Relaxed structures: CH7N7O4

Biaxial strain was applied to CH7N7O4 in the (001) plane. Positive strain is tensile. The atoms and the rest of the lattice relaxed, so that the only stress is the imposed one.

CH7N7O4 (Pc), -1% biaxial strain in the (001) plane, relaxed in r2SCAN+D3(BJ):
{"group": "Pc", "cell": {"a": 3.354, "b": 7.207, "c": 13.959, "beta": 94.46}, "sites": [["C", "2a", 0.3492, 0.4692, 0.1978], ["H", "2a", 0.09, 0.2128, 0.2005], ["H", "2a", 0.1624, 0.4153, 0.3312], ["H", "2a", 0.3772, 0.1441, 0.0526], ["H", "2a", 0.4081, 0.3745, 0.8186], ["H", "2a", 0.5484, 0.4357, 0.5741], ["H", "2a", 0.6073, 0.283, 0.6712], ["H", "2a", 0.9899, 0.2807, 0.028], ["N", "2a", 0.243, 0.3029, 0.1611], ["N", "2a", 0.2682, 0.2733, 0.0625], ["N", "2a", 0.2965, 0.4937, 0.7891], ["N", "2a", 0.5074, 0.4054, 0.6432], ["N", "2a", 0.787, 0.0336, 0.8249], ["N", "2a", 0.8162, 0.1928, 0.4451], ["N", "2a", 0.8974, 0.1399, 0.3538], ["O", "2a", 0.6341, 0.1507, 0.8748], ["O", "2a", 0.6713, 0.0952, 0.5051], ["O", "2a", 0.8586, 0.0625, 0.74], ["O", "2a", 0.9103, 0.3573, 0.4599]]}

CH7N7O4 (Pc), -1% biaxial strain in the (001) plane, relaxed in rVV10:
{"group": "Pc", "cell": {"a": 3.378, "b": 7.283, "c": 13.91, "beta": 94.57}, "sites": [["C", "2a", 0.3496, 0.4678, 0.1983], ["H", "2a", 0.0901, 0.2113, 0.2007], ["H", "2a", 0.1613, 0.4159, 0.3337], ["H", "2a", 0.3746, 0.1428, 0.0508], ["H", "2a", 0.4105, 0.3754, 0.8203], ["H", "2a", 0.5512, 0.4374, 0.5732], ["H", "2a", 0.6079, 0.2843, 0.6711], ["H", "2a", 0.9864, 0.2793, 0.0264], ["N", "2a", 0.2447, 0.3013, 0.1611], ["N", "2a", 0.2673, 0.2724, 0.0608], ["N", "2a", 0.2974, 0.4946, 0.7906], ["N", "2a", 0.5091, 0.4072, 0.6431], ["N", "2a", 0.7866, 0.0367, 0.8238], ["N", "2a", 0.8162, 0.1903, 0.4463], ["N", "2a", 0.899, 0.1372, 0.3532], ["O", "2a", 0.6341, 0.1547, 0.8748], ["O", "2a", 0.6705, 0.0927, 0.5076], ["O", "2a", 0.855, 0.0649, 0.7369], ["O", "2a", 0.9107, 0.356, 0.4609]]}

CH7N7O4 (Pc), -1% biaxial strain in the (001) plane, relaxed in r2SCAN+D4:
{"group": "Pc", "cell": {"a": 3.363, "b": 7.212, "c": 13.979, "beta": 94.27}, "sites": [["C", "2a", 0.349, 0.4696, 0.1978], ["H", "2a", 0.0908, 0.2132, 0.2006], ["H", "2a", 0.1627, 0.4153, 0.3311], ["H", "2a", 0.3784, 0.1447, 0.0529], ["H", "2a", 0.4071, 0.3745, 0.8184], ["H", "2a", 0.5484, 0.4353, 0.5743], ["H", "2a", 0.6072, 0.283, 0.6713], ["H", "2a", 0.9926, 0.2813, 0.0283], ["N", "2a", 0.2429, 0.3033, 0.1612], ["N", "2a", 0.2695, 0.2738, 0.0627], ["N", "2a", 0.2958, 0.4935, 0.789], ["N", "2a", 0.5074, 0.4051, 0.6433], ["N", "2a", 0.7864, 0.0334, 0.8248], ["N", "2a", 0.8154, 0.1926, 0.445], ["N", "2a", 0.8966, 0.1399, 0.3538], ["O", "2a", 0.6326, 0.1504, 0.8745], ["O", "2a", 0.6709, 0.095, 0.5049], ["O", "2a", 0.8586, 0.0621, 0.74], ["O", "2a", 0.9099, 0.3569, 0.4598]]}

CH7N7O4 (Pc), -2% biaxial strain in the (001) plane, relaxed in r2SCAN+D3(BJ):
{"group": "Pc", "cell": {"a": 3.32, "b": 7.135, "c": 14.129, "beta": 94.47}, "sites": [["C", "2a", 0.3479, 0.4695, 0.197], ["H", "2a", 0.0895, 0.2093, 0.1987], ["H", "2a", 0.1616, 0.4113, 0.3283], ["H", "2a", 0.3769, 0.143, 0.0523], ["H", "2a", 0.4064, 0.3749, 0.8173], ["H", "2a", 0.5485, 0.4325, 0.5751], ["H", "2a", 0.607, 0.2796, 0.6718], ["H", "2a", 0.9882, 0.2828, 0.0284], ["N", "2a", 0.2427, 0.3017, 0.1602], ["N", "2a", 0.2688, 0.2736, 0.0626], ["N", "2a", 0.2944, 0.4947, 0.7873], ["N", "2a", 0.5039, 0.4022, 0.6433], ["N", "2a", 0.7895, 0.0325, 0.8265], ["N", "2a", 0.8169, 0.1949, 0.4459], ["N", "2a", 0.8992, 0.1425, 0.3555], ["O", "2a", 0.6339, 0.1512, 0.8751], ["O", "2a", 0.6784, 0.0943, 0.5055], ["O", "2a", 0.8627, 0.0607, 0.7425], ["O", "2a", 0.9058, 0.3617, 0.4604]]}

CH7N7O4 (Pc), -2% biaxial strain in the (001) plane, relaxed in rVV10:
{"group": "Pc", "cell": {"a": 3.344, "b": 7.209, "c": 14.084, "beta": 94.55}, "sites": [["C", "2a", 0.3482, 0.4683, 0.1975], ["H", "2a", 0.0903, 0.2077, 0.1988], ["H", "2a", 0.1606, 0.4118, 0.3306], ["H", "2a", 0.3739, 0.1417, 0.0506], ["H", "2a", 0.4084, 0.3756, 0.8189], ["H", "2a", 0.5518, 0.4339, 0.5743], ["H", "2a", 0.6067, 0.2806, 0.6718], ["H", "2a", 0.9851, 0.2817, 0.027], ["N", "2a", 0.245, 0.3002, 0.1603], ["N", "2a", 0.2682, 0.2728, 0.0611], ["N", "2a", 0.2955, 0.4955, 0.7889], ["N", "2a", 0.5058, 0.4039, 0.6433], ["N", "2a", 0.7878, 0.0346, 0.8251], ["N", "2a", 0.8184, 0.1927, 0.4471], ["N", "2a", 0.9007, 0.1405, 0.3549], ["O", "2a", 0.6316, 0.1543, 0.8747], ["O", "2a", 0.6795, 0.0918, 0.508], ["O", "2a", 0.8584, 0.0619, 0.7392], ["O", "2a", 0.9065, 0.3607, 0.4616]]}

CH7N7O4 (Pc), -2% biaxial strain in the (001) plane, relaxed in r2SCAN+D4:
{"group": "Pc", "cell": {"a": 3.329, "b": 7.139, "c": 14.149, "beta": 94.36}, "sites": [["C", "2a", 0.3474, 0.4698, 0.197], ["H", "2a", 0.0901, 0.2096, 0.1987], ["H", "2a", 0.1621, 0.4109, 0.3281], ["H", "2a", 0.3783, 0.1436, 0.0525], ["H", "2a", 0.4055, 0.3751, 0.8173], ["H", "2a", 0.5486, 0.4321, 0.5754], ["H", "2a", 0.6073, 0.2797, 0.672], ["H", "2a", 0.9905, 0.2832, 0.0286], ["N", "2a", 0.2426, 0.3021, 0.1602], ["N", "2a", 0.2699, 0.274, 0.0628], ["N", "2a", 0.2936, 0.4947, 0.7873], ["N", "2a", 0.5038, 0.402, 0.6434], ["N", "2a", 0.7887, 0.0323, 0.8263], ["N", "2a", 0.8167, 0.1946, 0.4458], ["N", "2a", 0.8983, 0.1426, 0.3554], ["O", "2a", 0.6326, 0.151, 0.8748], ["O", "2a", 0.6779, 0.0941, 0.5052], ["O", "2a", 0.8635, 0.0604, 0.7425], ["O", "2a", 0.9049, 0.3613, 0.4603]]}

CH7N7O4 (Pc), -3% biaxial strain in the (001) plane, relaxed in r2SCAN+D3(BJ):
{"group": "Pc", "cell": {"a": 3.285, "b": 7.062, "c": 14.309, "beta": 94.48}, "sites": [["C", "2a", 0.3462, 0.4696, 0.1963], ["H", "2a", 0.0897, 0.2055, 0.1953], ["H", "2a", 0.1618, 0.402, 0.3246], ["H", "2a", 0.3751, 0.1457, 0.0496], ["H", "2a", 0.4042, 0.3794, 0.8171], ["H", "2a", 0.5502, 0.4262, 0.5771], ["H", "2a", 0.6072, 0.2757, 0.6741], ["H", "2a", 0.9855, 0.2899, 0.028], ["N", "2a", 0.2444, 0.3008, 0.1583], ["N", "2a", 0.2691, 0.2775, 0.0616], ["N", "2a", 0.2908, 0.4986, 0.7857], ["N", "2a", 0.4996, 0.3975, 0.6443], ["N", "2a", 0.7947, 0.0328, 0.8283], ["N", "2a", 0.8154, 0.195, 0.4472], ["N", "2a", 0.9015, 0.1439, 0.3578], ["O", "2a", 0.6366, 0.154, 0.8754], ["O", "2a", 0.6836, 0.0906, 0.5061], ["O", "2a", 0.8731, 0.0596, 0.7454], ["O", "2a", 0.8937, 0.3644, 0.4616]]}

CH7N7O4 (Pc), -3% biaxial strain in the (001) plane, relaxed in rVV10:
{"group": "Pc", "cell": {"a": 3.308, "b": 7.136, "c": 14.293, "beta": 94.6}, "sites": [["C", "2a", 0.3474, 0.4686, 0.1966], ["H", "2a", 0.0911, 0.2042, 0.1945], ["H", "2a", 0.16, 0.4009, 0.3261], ["H", "2a", 0.3749, 0.146, 0.0472], ["H", "2a", 0.4035, 0.3809, 0.8188], ["H", "2a", 0.5543, 0.4259, 0.5767], ["H", "2a", 0.6065, 0.276, 0.6748], ["H", "2a", 0.9851, 0.2907, 0.0264], ["N", "2a", 0.2488, 0.2996, 0.1579], ["N", "2a", 0.271, 0.2779, 0.0597], ["N", "2a", 0.2913, 0.4997, 0.287], ["N", "2a", 0.501, 0.3981, 0.6446], ["N", "2a", 0.7939, 0.034, 0.8273], ["N", "2a", 0.8136, 0.1928, 0.4488], ["N", "2a", 0.9011, 0.1428, 0.3578], ["O", "2a", 0.6365, 0.1569, 0.875], ["O", "2a", 0.6849, 0.087, 0.5087], ["O", "2a", 0.87, 0.0593, 0.7427], ["O", "2a", 0.8875, 0.3636, 0.4633]]}

CH7N7O4 (Pc), -3% biaxial strain in the (001) plane, relaxed in r2SCAN+D4:
{"group": "Pc", "cell": {"a": 3.293, "b": 7.067, "c": 14.331, "beta": 94.29}, "sites": [["C", "2a", 0.3459, 0.4699, 0.1962], ["H", "2a", 0.0903, 0.2058, 0.1954], ["H", "2a", 0.1625, 0.4021, 0.3245], ["H", "2a", 0.376, 0.1458, 0.0499], ["H", "2a", 0.4037, 0.3793, 0.8168], ["H", "2a", 0.5501, 0.4262, 0.5771], ["H", "2a", 0.6074, 0.276, 0.6741], ["H", "2a", 0.9879, 0.2899, 0.0284], ["N", "2a", 0.2439, 0.3012, 0.1584], ["N", "2a", 0.2702, 0.2775, 0.0618], ["N", "2a", 0.2903, 0.4983, 0.7856], ["N", "2a", 0.4998, 0.3975, 0.6443], ["N", "2a", 0.7937, 0.0324, 0.8282], ["N", "2a", 0.8151, 0.1949, 0.4471], ["N", "2a", 0.9005, 0.1441, 0.3577], ["O", "2a", 0.6347, 0.1534, 0.8751], ["O", "2a", 0.6829, 0.0906, 0.5058], ["O", "2a", 0.8733, 0.0593, 0.7455], ["O", "2a", 0.8943, 0.364, 0.4616]]}

CH7N7O4 (Pc), -3% biaxial strain in the (001) plane, relaxed in HSE06+D3(BJ):
{"group": "Pc", "cell": {"a": 3.422, "b": 7.131, "c": 14.279, "beta": 92.09}, "sites": [["C", "2a", 0.3495, 0.4722, 0.198], ["H", "2a", 0.0136, 0.2915, 0.0312], ["H", "2a", 0.094, 0.2137, 0.1988], ["H", "2a", 0.1589, 0.4096, 0.3279], ["H", "2a", 0.3903, 0.1525, 0.0525], ["H", "2a", 0.3989, 0.3767, 0.8176], ["H", "2a", 0.5572, 0.4276, 0.5776], ["H", "2a", 0.6104, 0.2779, 0.6739], ["N", "2a", 0.2431, 0.3074, 0.1604], ["N", "2a", 0.2795, 0.2814, 0.0647], ["N", "2a", 0.2906, 0.495, 0.7876], ["N", "2a", 0.5121, 0.3996, 0.6456], ["N", "2a", 0.7759, 0.0313, 0.8241], ["N", "2a", 0.8127, 0.1879, 0.4443], ["N", "2a", 0.8888, 0.1393, 0.3544], ["O", "2a", 0.6164, 0.1496, 0.8711], ["O", "2a", 0.6749, 0.0865, 0.5026], ["O", "2a", 0.8503, 0.0562, 0.7412], ["O", "2a", 0.9052, 0.3515, 0.4601]]}

CH7N7O4 (Pc), -3% biaxial strain in the (001) plane, other dimensions held, relaxed in r2SCAN+D3(BJ):
{"group": "Pc", "cell": {"a": 3.289, "b": 7.062, "c": 13.794, "beta": 94.44}, "sites": [["C", "2a", 0.3453, 0.4683, 0.1972], ["H", "2a", 0.0832, 0.2058, 0.1986], ["H", "2a", 0.1506, 0.413, 0.3314], ["H", "2a", 0.3742, 0.1405, 0.0483], ["H", "2a", 0.4062, 0.3735, 0.8197], ["H", "2a", 0.5541, 0.4353, 0.5729], ["H", "2a", 0.6112, 0.2795, 0.6712], ["H", "2a", 0.9792, 0.2806, 0.025], ["N", "2a", 0.2404, 0.2986, 0.1595], ["N", "2a", 0.2637, 0.272, 0.0594], ["N", "2a", 0.2925, 0.4949, 0.7896], ["N", "2a", 0.503, 0.4027, 0.6421], ["N", "2a", 0.7955, 0.0353, 0.8266], ["N", "2a", 0.8205, 0.1957, 0.4477], ["N", "2a", 0.9057, 0.1414, 0.3557], ["O", "2a", 0.6354, 0.1538, 0.8768], ["O", "2a", 0.6853, 0.0947, 0.5096], ["O", "2a", 0.8729, 0.0655, 0.7411], ["O", "2a", 0.9033, 0.3652, 0.4612]]}

CH7N7O4 (Pc), -3% biaxial strain in the (001) plane, other dimensions held, relaxed in rVV10:
{"group": "Pc", "cell": {"a": 3.312, "b": 7.136, "c": 13.731, "beta": 94.46}, "sites": [["C", "2a", 0.3457, 0.4671, 0.1978], ["H", "2a", 0.0828, 0.2047, 0.1986], ["H", "2a", 0.1468, 0.4144, 0.334], ["H", "2a", 0.3717, 0.1397, 0.0463], ["H", "2a", 0.4075, 0.3741, 0.8216], ["H", "2a", 0.5579, 0.4365, 0.572], ["H", "2a", 0.6116, 0.2805, 0.6713], ["H", "2a", 0.9757, 0.2796, 0.0235], ["N", "2a", 0.2426, 0.2974, 0.1596], ["N", "2a", 0.2629, 0.2715, 0.0576], ["N", "2a", 0.2937, 0.4958, 0.7914], ["N", "2a", 0.505, 0.4043, 0.6421], ["N", "2a", 0.7946, 0.0374, 0.8252], ["N", "2a", 0.8218, 0.1933, 0.449], ["N", "2a", 0.9082, 0.1393, 0.355], ["O", "2a", 0.6334, 0.1567, 0.8764], ["O", "2a", 0.6866, 0.0919, 0.5123], ["O", "2a", 0.8697, 0.0668, 0.7375], ["O", "2a", 0.9041, 0.364, 0.4624]]}

CH7N7O4 (Pc), -3% biaxial strain in the (001) plane, other dimensions held, relaxed in r2SCAN+D4:
{"group": "Pc", "cell": {"a": 3.297, "b": 7.067, "c": 13.815, "beta": 94.28}, "sites": [["C", "2a", 0.3449, 0.4687, 0.1972], ["H", "2a", 0.0839, 0.206, 0.1985], ["H", "2a", 0.1514, 0.4125, 0.3312], ["H", "2a", 0.3749, 0.1412, 0.0485], ["H", "2a", 0.4052, 0.3738, 0.8195], ["H", "2a", 0.554, 0.435, 0.5731], ["H", "2a", 0.6111, 0.2797, 0.6713], ["H", "2a", 0.9815, 0.2813, 0.0252], ["N", "2a", 0.2402, 0.2991, 0.1595], ["N", "2a", 0.2646, 0.2725, 0.0596], ["N", "2a", 0.2915, 0.4948, 0.7894], ["N", "2a", 0.5027, 0.4024, 0.6421], ["N", "2a", 0.795, 0.0352, 0.8266], ["N", "2a", 0.8202, 0.1953, 0.4477], ["N", "2a", 0.9052, 0.1412, 0.3557], ["O", "2a", 0.6344, 0.1536, 0.8766], ["O", "2a", 0.6853, 0.0942, 0.5095], ["O", "2a", 0.874, 0.0654, 0.7413], ["O", "2a", 0.9025, 0.3647, 0.4611]]}
